Relaxed structures: GaAlNP

The amount of Pb in GaAlNP was varied, by putting it in place of one Ga atom in cells of 36 and 16 atoms. In each cell the atoms and the lattice relaxed.

Pb substituting for Ga in GaAlNP (P3m1), 11.1% Pb, relaxed in PBEsol (VASP):
{"group": "R3m", "cell": {"a": 10.607, "c": 17.615}, "sites": [["Al", "9b", 0.2161, 0.4322, 0.5416], ["Al", "9b", 0.2201, 0.4401, 0.2052], ["Al", "9b", 0.2209, 0.1104, 0.2051], ["Ga", "3a", 0, 0, 0.0626], ["Ga", "3a", 0, 0, 0.4035], ["Ga", "18c", 0.01, 0.3408, 0.0672], ["N", "9b", 0.199, 0.3981, 0.4376], ["N", "9b", 0.2204, 0.4409, 0.0985], ["N", "9b", 0.2216, 0.1108, 0.0979], ["P", "3a", 0, 0, 0.2672], ["P", "3a", 0, 0, 0.5874], ["P", "3a", 0, 0, 0.9256], ["P", "18c", 0.0004, 0.3301, 0.2674], ["Pb", "3a", 0, 0, 0.7388]]}

Pb substituting for Ga in GaAlNP (P3m1), 25% Pb, relaxed in PBEsol (VASP):
16
Lattice="-1.8785 -2.9883 5.862 1.6487 3.121 5.862 -3.9766 6.3688 0.1398" pbc="T T T"
Pb -4.059 4.38 3.227
Ga -2.011 1.202 3.269
N -1.872 5.32 3.789
N -0.599 2.383 3.862
Al -0.312 2.216 5.65
Al -2 -0.882 5.735
Al -3.858 2.163 5.665
Al -2.038 5.315 5.665
P -2.353 7.468 6.428
P -3.997 4.344 6.568
P -2.062 1.186 6.776
P -0.295 4.247 6.776
Ga -3.445 4.025 8.843
Ga -2.162 1.207 9.131
N -0.569 2.365 9.737
N -2.131 5.137 9.651
